Relaxed structures: ScAlN2

A uniaxial stress strained ScAlN2 along [11-20]. Positive strain is tensile. The atoms and the rest of the lattice relaxed, so that the only stress is the imposed one.

ScAlN2 (P3m1), relaxed in OFR2 (VASP):
{"group": "P3m1", "cell": {"a": 3.327, "c": 5.144}, "sites": [["Al", "1a", 0, 0, 0.5003], ["N", "1a", 0, 0, 0.866], ["N", "1c", "2/3", "1/3", 0.4059], ["Sc", "1c", "2/3", "1/3", 0.9878]]}

ScAlN2 (P3m1), -0.75% uniaxial strain along [11-20], relaxed in r2SCAN (VASP):
{"group": "Cm", "cell": {"a": 5.765, "b": 3.298, "c": 5.203, "beta": 90.03}, "sites": [["Al", "2a", 0.0002, 0, 0.4978], ["N", "2a", 0.0008, 0, 0.1375], ["N", "2a", 0.3329, 0, 0.5945], ["Sc", "2a", 0.3328, 0, 0.0101]]}

ScAlN2 (P3m1), -0.75% uniaxial strain along [11-20], relaxed in PBEsol (VASP):
{"group": "Cm", "cell": {"a": 5.77, "b": 3.302, "c": 5.141, "beta": 90.03}, "sites": [["Al", "2a", 0.0002, 0, 0.5], ["N", "2a", 0.0008, 0, 0.1339], ["N", "2a", 0.3329, 0, 0.5943], ["Sc", "2a", 0.3328, 0, 0.0118]]}

ScAlN2 (P3m1), -0.75% uniaxial strain along [11-20], relaxed in OFR2 (VASP):
{"group": "Cm", "cell": {"a": 5.772, "b": 3.303, "c": 5.164, "beta": 90.03}, "sites": [["Al", "2a", 0.0002, 0, 0.4993], ["N", "2a", 0.0008, 0, 0.135], ["N", "2a", 0.3329, 0, 0.5947], ["Sc", "2a", 0.3328, 0, 0.011]]}

ScAlN2 (P3m1), -1.5% uniaxial strain along [11-20], relaxed in r2SCAN (VASP):
{"group": "Cm", "cell": {"a": 5.773, "b": 3.273, "c": 5.221, "beta": 90.06}, "sites": [["Al", "2a", 0.0003, 0, 0.4975], ["N", "2a", 0.0015, 0, 0.1384], ["N", "2a", 0.3325, 0, 0.5951], ["Sc", "2a", 0.3323, 0, 0.009]]}

ScAlN2 (P3m1), -1.5% uniaxial strain along [11-20], relaxed in PBEsol (VASP):
{"group": "Cm", "cell": {"a": 5.777, "b": 3.277, "c": 5.163, "beta": 90.06}, "sites": [["Al", "2a", 0.0004, 0, 0.4994], ["N", "2a", 0.0015, 0, 0.1349], ["N", "2a", 0.3324, 0, 0.595], ["Sc", "2a", 0.3323, 0, 0.0106]]}

ScAlN2 (P3m1), -1.5% uniaxial strain along [11-20], relaxed in OFR2 (VASP):
{"group": "Cm", "cell": {"a": 5.779, "b": 3.278, "c": 5.185, "beta": 90.05}, "sites": [["Al", "2a", 0.0003, 0, 0.4988], ["N", "2a", 0.0016, 0, 0.1359], ["N", "2a", 0.3324, 0, 0.5954], ["Sc", "2a", 0.3323, 0, 0.0099]]}

ScAlN2 (P3m1), -2.25% uniaxial strain along [11-20], relaxed in r2SCAN (VASP):
{"group": "Cm", "cell": {"a": 5.782, "b": 3.249, "c": 5.238, "beta": 90.1}, "sites": [["Al", "2a", 0.0006, 0, 0.4971], ["N", "2a", 0.0023, 0, 0.1392], ["N", "2a", 0.3321, 0, 0.5956], ["Sc", "2a", 0.3317, 0, 0.0081]]}

ScAlN2 (P3m1), -2.25% uniaxial strain along [11-20], relaxed in PBEsol (VASP):
{"group": "Cm", "cell": {"a": 5.784, "b": 3.252, "c": 5.184, "beta": 90.1}, "sites": [["Al", "2a", 0.0007, 0, 0.4989], ["N", "2a", 0.0022, 0, 0.1359], ["N", "2a", 0.332, 0, 0.5957], ["Sc", "2a", 0.3317, 0, 0.0095]]}

ScAlN2 (P3m1), -2.25% uniaxial strain along [11-20], relaxed in OFR2 (VASP):
{"group": "Cm", "cell": {"a": 5.787, "b": 3.253, "c": 5.204, "beta": 90.08}, "sites": [["Al", "2a", 0.0005, 0, 0.4984], ["N", "2a", 0.0024, 0, 0.1368], ["N", "2a", 0.3319, 0, 0.596], ["Sc", "2a", 0.3318, 0, 0.0088]]}

ScAlN2 (P3m1), -2.25% uniaxial strain along [11-20], other dimensions held, relaxed in r2SCAN (VASP):
{"group": "Cm", "cell": {"a": 5.756, "b": 3.249, "c": 5.184, "beta": 90.0}, "sites": [["Al", "2a", 0.0005, 0, 0.4981], ["N", "2a", 0.002, 0, 0.1382], ["N", "2a", 0.3321, 0, 0.5947], ["Sc", "2a", 0.3321, 0, 0.009]]}

ScAlN2 (P3m1), -2.25% uniaxial strain along [11-20], other dimensions held, relaxed in PBEsol (VASP):
{"group": "Cm", "cell": {"a": 5.763, "b": 3.252, "c": 5.118, "beta": 90.0}, "sites": [["Al", "2a", 0.0006, 0, 0.5004], ["N", "2a", 0.002, 0, 0.1345], ["N", "2a", 0.3319, 0, 0.5942], ["Sc", "2a", 0.3321, 0, 0.0109]]}

ScAlN2 (P3m1), -2.25% uniaxial strain along [11-20], other dimensions held, relaxed in OFR2 (VASP):
{"group": "Cm", "cell": {"a": 5.763, "b": 3.253, "c": 5.144, "beta": 90.0}, "sites": [["Al", "2a", 0.0005, 0, 0.4995], ["N", "2a", 0.0021, 0, 0.1357], ["N", "2a", 0.3319, 0, 0.5948], ["Sc", "2a", 0.3321, 0, 0.01]]}
